Monoclinic VB3 from first principles

The starting structure is a calculated one from the Open Quantum Materials Database.

Method
r2SCAN: meta-GGA DFT (our DFT code), gave the structure
MACE-MPA-0: machine-learned potential, relaxed for itself
HSEsol: hybrid DFT (our DFT code), relaxed for itself

Computing times, on virtual CPUs of a shared AMD EPYC server
Method | k-points | One run
r2SCAN (our DFT code) | 14×14×7 | 68 s on 1 CPU
revTPSS (VASP) | 14×14×7 | not given
mTASK (VASP) | 14×14×7 | not given
HSEsol (our DFT code) | 11×11×6 | 49 s on 4 CPUs
HSE06 (our DFT code) | 11×11×6 | 53 s on 4 CPUs
MACE-MPA-0 | n/a | under 1 s on 1 CPU
PBEsol+DMFT (w2dynamics) | 12×12×6 | not given
One run is the wall time to compute the 8-atom cell from scratch, at fixed geometry with those k-points, plus any analysis of its bands, orbitals and charges, which differs between methods. DMFT's k-points and times are for primitive cells, which can have fewer atoms, and one run covers its bands and all the iterations of its loop.

HSEsol tends to make a metal's bands too wide and its moments too large, so a GGA is often nearer to measurement. HSEsol is HSE06's screened hybrid on PBEsol in place of PBE. The density of states is a broadened average over interpolated bands, and can be 20% or more from the value at the Fermi level itself.

Structure
The crystal is monoclinic (C2/m). Its primitive cell in POSCAR format:
VB3
1.0
3.794 -1.4707 0.0016
3.794 1.4707 0.0016
-2.0456 0 5.5229
B V
6 2
Direct
0.0553 0.0553 0.7159
0.9447 0.9447 0.2841
0.19 0.19 0.5257
0.81 0.81 0.4743
0.462 0.462 0.1229
0.538 0.538 0.8771
0.1914 0.1914 0.1667
0.8086 0.8086 0.8333

Properties
Property | Method and value
Formation energy (eV/atom) | r2SCAN gives −0.546, MACE-MPA-0 gives −0.470
Volume per atom (Å³) | r2SCAN gives 7.71, MACE-MPA-0 gives 7.89, HSEsol gives 7.48
Bulk modulus (GPa) | r2SCAN gives 275, MACE-MPA-0 gives 299
Density of states within 0.4 eV of E_F (states/eV per atom) | r2SCAN gives 0.18, HSEsol gives 0.14
Shear modulus (GPa) | r2SCAN gives 253, MACE-MPA-0 gives 211
Debye temperature from elasticity (K) | r2SCAN gives 1242, MACE-MPA-0 gives 1147

It has no band gap in r2SCAN, and the states at the Fermi level are mainly V d. It has none in HSEsol or HSE06 either. Dynamical mean-field theory (PBEsol+DMFT in w2dynamics; U = 4.9 eV and J = 0.64 eV on V d) describes the paramagnet at 600 K. Such results depend on U and J. The paramagnet is a Fermi liquid. It has a mass enhancement of 1.1 and no large unscreened d moment.

Stability
At 0 K, PBEsol in our DFT code finds no imaginary vibration at the zone centre.